Tetragonal Sr2Pd4As2SbP from first principles

Sr2Pd4As2SbP was built from SrPd2AsSb (I4mm; itself made from SrPd2As2 by substitution) by making a 1 + 1 superlattice of Sb and P (001) planes.

The geometry is from PBE (VASP, 450 eV cutoff) under symmetry constraints. Values from the machine-learned potential MACE-MPA-0 follow a separate relaxation.

Computing times, on virtual CPUs of a shared server
Method | k-points | One run
PBE (VASP) | 7×7×3 | 2.3 min on 1 CPU
r2SCAN (VASP) | 7×7×3 | 5.1 min on 1 CPU
MACE-MPA-0 | n/a | under 1 s on 1 CPU
One run is the wall time to compute the 10-atom cell from scratch, at fixed geometry with those k-points, plus any analysis of its bands, orbitals and charges, which differs between methods.

The density of states is a broadened average over interpolated bands, and can be 20% or more from the value at the Fermi level itself. The formation energy's elemental references include orthorhombic P.

data_Sr2Pd4As2SbP
_symmetry_space_group_name_H-M 'P4mm'
_symmetry_Int_Tables_number 99
_cell_length_a 4.427
_cell_length_b 4.427
_cell_length_c 10.572
_cell_angle_alpha 90
_cell_angle_beta 90
_cell_angle_gamma 90
loop_
_atom_site_label
_atom_site_fract_x
_atom_site_fract_y
_atom_site_fract_z
As1 0.5 0.5 0.1367
As2 0 0 0.6071
Sr1 0 0 0.015
Sr2 0.5 0.5 0.4943
Pd1 0 0.5 0.2664
Pd2 0 0.5 0.7323
P1 0 0 0.3745
Sb1 0.5 0.5 0.875

Formation energy (eV/atom): PBE gives −0.762, MACE-MPA-0 gives −0.769
Volume per atom (Å³): PBE gives 20.72, MACE-MPA-0 gives 20.69
Bulk modulus (GPa): MACE-MPA-0 gives 73
Density of states within 0.4 eV of E_F (states/eV per atom): PBE gives 0.45

It has no band gap in PBE.

At 0 K, MACE-MPA-0 finds no imaginary vibration in a supercell of 40 atoms.